Relaxed structures: LiInGe

In LiInGe, every Li atom was replaced by Mg, Zn or Cd. Each began in the structure of LiInGe, and the atoms and the lattice relaxed within its symmetry.

LiInGe (F-43m), relaxed in PBEsol (GPAW):
{"group": "F-43m", "cell": {"a": 6.289}, "sites": [["Ge", "4c", 0.25, 0.25, 0.25], ["In", "4b", 0, 0, 0.5], ["Li", "4a", 0, 0, 0]]}

LiInGe (F-43m), relaxed in LDA (VASP):
{"group": "F-43m", "cell": {"a": 6.23}, "sites": [["Ge", "4c", 0.25, 0.25, 0.25], ["In", "4b", 0, 0, 0.5], ["Li", "4a", 0, 0, 0]]}

LiInGe (F-43m), relaxed in PBE (SIESTA):
{"group": "F-43m", "cell": {"a": 6.419}, "sites": [["Ge", "4c", 0.25, 0.25, 0.25], ["In", "4b", 0, 0, 0.5], ["Li", "4a", 0, 0, 0]]}

MgInGe (F-43m), unstable to distortion according to a learned potential, relaxed in LDA (VASP):
{"group": "F-43m", "cell": {"a": 6.53}, "sites": [["Ge", "4c", 0.25, 0.25, 0.25], ["In", "4b", 0, 0, 0.5], ["Mg", "4a", 0, 0, 0]]}

MgInGe (F-43m), unstable to distortion according to a learned potential, relaxed in r2SCAN (VASP):
{"group": "F-43m", "cell": {"a": 6.622}, "sites": [["Ge", "4c", 0.25, 0.25, 0.25], ["In", "4b", 0, 0, 0.5], ["Mg", "4a", 0, 0, 0]]}

MgInGe (F-43m), unstable to distortion according to a learned potential, relaxed in PBE (SIESTA):
{"group": "F-43m", "cell": {"a": 6.744}, "sites": [["Ge", "4c", 0.25, 0.25, 0.25], ["In", "4b", 0, 0, 0.5], ["Mg", "4a", 0, 0, 0]]}

ZnInGe (F-43m), unstable to distortion according to a learned potential, relaxed in LDA (VASP):
{"group": "F-43m", "cell": {"a": 6.35}, "sites": [["Ge", "4c", 0.25, 0.25, 0.25], ["In", "4b", 0, 0, 0.5], ["Zn", "4a", 0, 0, 0]]}

ZnInGe (F-43m), unstable to distortion according to a learned potential, relaxed in r2SCAN (VASP):
{"group": "F-43m", "cell": {"a": 6.45}, "sites": [["Ge", "4c", 0.25, 0.25, 0.25], ["In", "4b", 0, 0, 0.5], ["Zn", "4a", 0, 0, 0]]}

ZnInGe (F-43m), unstable to distortion according to a learned potential, relaxed in PBE (SIESTA):
{"group": "F-43m", "cell": {"a": 6.552}, "sites": [["Ge", "4c", 0.25, 0.25, 0.25], ["In", "4b", 0, 0, 0.5], ["Zn", "4a", 0, 0, 0]]}

CdInGe (F-43m), relaxed in PBEsol (GPAW):
{"group": "F-43m", "cell": {"a": 6.625}, "sites": [["Cd", "4a", 0, 0, 0], ["Ge", "4c", 0.25, 0.25, 0.25], ["In", "4b", 0, 0, 0.5]]}

CdInGe (F-43m), relaxed in LDA (VASP):
{"group": "F-43m", "cell": {"a": 6.576}, "sites": [["Cd", "4a", 0, 0, 0], ["Ge", "4c", 0.25, 0.25, 0.25], ["In", "4b", 0, 0, 0.5]]}

CdInGe (F-43m), relaxed in r2SCAN (VASP):
{"group": "F-43m", "cell": {"a": 6.699}, "sites": [["Cd", "4a", 0, 0, 0], ["Ge", "4c", 0.25, 0.25, 0.25], ["In", "4b", 0, 0, 0.5]]}

CdInGe (F-43m), relaxed in PBE (SIESTA):
{"group": "F-43m", "cell": {"a": 6.788}, "sites": [["Cd", "4a", 0, 0, 0], ["Ge", "4c", 0.25, 0.25, 0.25], ["In", "4b", 0, 0, 0.5]]}

ZnInGe (F-43m), held on the lattice of LiInGe, relaxed in PBEsol (GPAW):
{"group": "F-43m", "cell": {"a": 6.289}, "sites": [["Ge", "4c", 0.25, 0.25, 0.25], ["In", "4b", 0, 0, 0.5], ["Zn", "4a", 0, 0, 0]]}

ZnInGe (F-43m), held on the lattice of LiInGe, relaxed in LDA (VASP):
{"group": "F-43m", "cell": {"a": 6.23}, "sites": [["Ge", "4c", 0.25, 0.25, 0.25], ["In", "4b", 0, 0, 0.5], ["Zn", "4a", 0, 0, 0]]}

ZnInGe (F-43m), held on the lattice of LiInGe, relaxed in r2SCAN (VASP):
{"group": "F-43m", "cell": {"a": 6.322}, "sites": [["Ge", "4c", 0.25, 0.25, 0.25], ["In", "4b", 0, 0, 0.5], ["Zn", "4a", 0, 0, 0]]}

ZnInGe (F-43m), held on the lattice of LiInGe, relaxed in PBE (SIESTA):
{"group": "F-43m", "cell": {"a": 6.42}, "sites": [["Ge", "4c", 0.25, 0.25, 0.25], ["In", "4b", 0, 0, 0.5], ["Zn", "4a", 0, 0, 0]]}
